Relaxed structures: Na2CrO4

One point defect at a time was put into Na2CrO4: Na vacancy; Cr-on-Na antisite; Cr vacancy. The perfect cell has 28 atoms. Its lattice was held, and the atoms relaxed.

Na2CrO4 (I-42m), relaxed in r2SCAN:
{"group": "I-42m", "cell": {"a": 5.504, "c": 8.019}, "sites": [["Cr", "2a", 0, 0, 0], ["Na", "4d", 0, 0.5, 0.25], ["O", "8i", 0.173, 0.173, 0.117]]}

Na2CrO4 (I-42m), relaxed in PBEsol:
{"group": "I-42m", "cell": {"a": 5.502, "c": 8.129}, "sites": [["Cr", "2a", 0, 0, 0], ["Na", "4d", 0, 0.5, 0.25], ["O", "8i", 0.1732, 0.1732, 0.1159]]}

A neutral Na vacancy in Na2CrO4 (I-42m), 28-atom cell, spin-polarized, relaxed in r2SCAN:
{"group": "I-4", "cell": {"a": 7.784, "c": 16.038}, "sites": [["Cr", "8g", 0.2364, 0.7474, 0.871], ["Na", "2a", 0, 0, 0], ["Na", "2c", 0, 0.5, 0.25], ["Na", "2d", 0, 0.5, 0.75], ["Na", "4e", 0, 0, 0.292], ["Na", "4f", 0, 0.5, 0.5031], ["O", "8g", 0.0421, 0.2925, 0.6104], ["O", "8g", 0.0774, 0.8065, 0.8104], ["O", "8g", 0.0787, 0.7266, 0.3245], ["O", "8g", 0.1408, 0.238, 0.0419]]}

A neutral Na vacancy in Na2CrO4 (I-42m), 28-atom cell, spin-polarized, relaxed in PBEsol:
{"group": "I-4", "cell": {"a": 7.781, "c": 16.258}, "sites": [["Cr", "8g", 0.2376, 0.749, 0.8698], ["Na", "2a", 0, 0, 0], ["Na", "2c", 0, 0.5, 0.25], ["Na", "2d", 0, 0.5, 0.75], ["Na", "4e", 0, 0, 0.2812], ["Na", "4f", 0, 0.5, 0.0021], ["O", "8g", 0.0539, 0.2835, 0.5945], ["O", "8g", 0.0751, 0.7815, 0.8068], ["O", "8g", 0.0805, 0.7348, 0.3192], ["O", "8g", 0.1096, 0.2404, 0.055]]}

A neutral Cr-on-Na antisite in Na2CrO4 (I-42m), 28-atom cell, spin-polarized, relaxed in r2SCAN:
{"group": "I-4", "cell": {"a": 7.784, "c": 16.038}, "sites": [["Cr", "2b", 0, 0, 0.5], ["Cr", "8g", 0.2364, 0.755, 0.3818], ["Na", "2a", 0, 0, 0], ["Na", "2c", 0, 0.5, 0.25], ["Na", "2d", 0, 0.5, 0.75], ["Na", "4e", 0, 0, 0.2307], ["Na", "4f", 0, 0.5, 0.5243], ["O", "8g", 0.0688, 0.7246, 0.8406], ["O", "8g", 0.0729, 0.2043, 0.5531], ["O", "8g", 0.0762, 0.2702, 0.0637], ["O", "8g", 0.0898, 0.76, 0.3077]]}

A neutral Cr-on-Na antisite in Na2CrO4 (I-42m), 28-atom cell, spin-polarized, relaxed in PBEsol:
{"group": "I-4", "cell": {"a": 7.781, "c": 16.258}, "sites": [["Cr", "2b", 0, 0, 0.5], ["Cr", "8g", 0.2349, 0.7574, 0.3812], ["Na", "2a", 0, 0, 0], ["Na", "2c", 0, 0.5, 0.25], ["Na", "2d", 0, 0.5, 0.75], ["Na", "4e", 0, 0, 0.2317], ["Na", "4f", 0, 0.5, 0.5233], ["O", "8g", 0.069, 0.1975, 0.5558], ["O", "8g", 0.0694, 0.7216, 0.8414], ["O", "8g", 0.08, 0.2708, 0.0634], ["O", "8g", 0.0893, 0.7582, 0.3075]]}

A neutral Cr vacancy in Na2CrO4 (I-42m), 28-atom cell, spin-polarized, relaxed in r2SCAN:
{"group": "I-4", "cell": {"a": 7.784, "c": 16.038}, "sites": [["Cr", "2b", 0, 0, 0.5], ["Cr", "2c", 0, 0.5, 0.25], ["Cr", "2d", 0, 0.5, 0.75], ["Na", "8g", 0.1926, 0.7817, 0.9068], ["Na", "8g", 0.2209, 0.2211, 0.3521], ["O", "8g", 0.0009, 0.6735, 0.8082], ["O", "8g", 0.0109, 0.1729, 0.5587], ["O", "8g", 0.0515, 0.6644, 0.3095], ["O", "8g", 0.0755, 0.8872, 0.046]]}

A neutral Cr vacancy in Na2CrO4 (I-42m), 28-atom cell, spin-polarized, relaxed in PBEsol:
{"group": "I-4", "cell": {"a": 7.781, "c": 16.258}, "sites": [["Cr", "2b", 0, 0, 0.5], ["Cr", "2c", 0, 0.5, 0.25], ["Cr", "2d", 0, 0.5, 0.75], ["Na", "8g", 0.1903, 0.7819, 0.9051], ["Na", "8g", 0.2188, 0.2195, 0.3545], ["O", "8g", 0.0031, 0.3265, 0.8078], ["O", "8g", 0.0146, 0.1728, 0.5581], ["O", "8g", 0.0494, 0.6652, 0.309], ["O", "8g", 0.0747, 0.8877, 0.0451]]}
